Trigonal Fe4GeSi3 from first principles

The starting structure is that of FeSi (P2_13), with 1/4 of the Si replaced by Ge in one ordered arrangement.

The geometry is from PBE (VASP, 500 eV cutoff) under symmetry constraints. Single-point runs followed with r2SCAN (VASP) and AM05 (Quantum ESPRESSO). Values from the machine-learned potential PET-OMat-S follow a separate relaxation.

Computing times, on virtual CPUs of a shared server
Method | k-points | One run
PBE (VASP) | 9×9×9 | not given
AM05 (Quantum ESPRESSO) | 9×9×9 | 15 min on 8 CPUs
r2SCAN (VASP) | 9×9×9 | not given
PET-OMat-S | n/a | under 1 s on 1 CPU
One run is the wall time to compute the 8-atom cell from scratch, at fixed geometry with those k-points, plus any analysis of its bands, orbitals and charges, which differs between methods.

The density of states is a broadened average over interpolated bands, and can be 20% or more from the value at the Fermi level itself. The spins were started parallel, and another order may lie lower.

data_Fe4GeSi3
_symmetry_space_group_name_H-M 'R3'
_symmetry_Int_Tables_number 146
_cell_length_a 6.368
_cell_length_b 6.368
_cell_length_c 7.872
_cell_angle_alpha 90
_cell_angle_beta 90
_cell_angle_gamma 120
loop_
_atom_site_label
_atom_site_fract_x
_atom_site_fract_y
_atom_site_fract_z
Si1 0.0654 0.4414 0.281
Fe1 0 0 0.8581
Fe2 0.3192 0.4095 0.0479
Ge1 0 0 0.1554

Property | Method and value
Formation energy (eV/atom) | PBE gives −0.379, PET-OMat-S gives −0.384
Spin moment per atom (μB) | PBE gives 0.47, r2SCAN gives 0.56, AM05 gives 0.05
Volume per atom (Å³) | PBE gives 11.52, PET-OMat-S gives 11.37
Bulk modulus (GPa) | PET-OMat-S gives 197
Density of states at E_F (states/eV per atom) | PBE gives 0.93, r2SCAN gives 0.68, AM05 gives 0.89

It has no band gap in PBE, and the states at the Fermi level are mainly Fe d.

At 0 K, PET-OMat-S finds no imaginary vibration in a supercell of 64 atoms.